Relaxed structures: CdSnO3

The crystal structure of CdSnO3 was changed from C2/m to Pnma or R-3. The composition was held, and the atoms and the lattice relaxed within each structure's symmetry.

CdSnO3 (Pnma), relaxed in PBEsol (VASP):
{"group": "Pnma", "cell": {"a": 5.609, "b": 7.927, "c": 5.488}, "sites": [["Cd", "4c", 0.0474, 0.25, 0.9876], ["O", "4c", 0.0532, 0.75, 0.6152], ["O", "8d", 0.1974, 0.5621, 0.1939], ["Sn", "4b", 0, 0, 0.5]]}
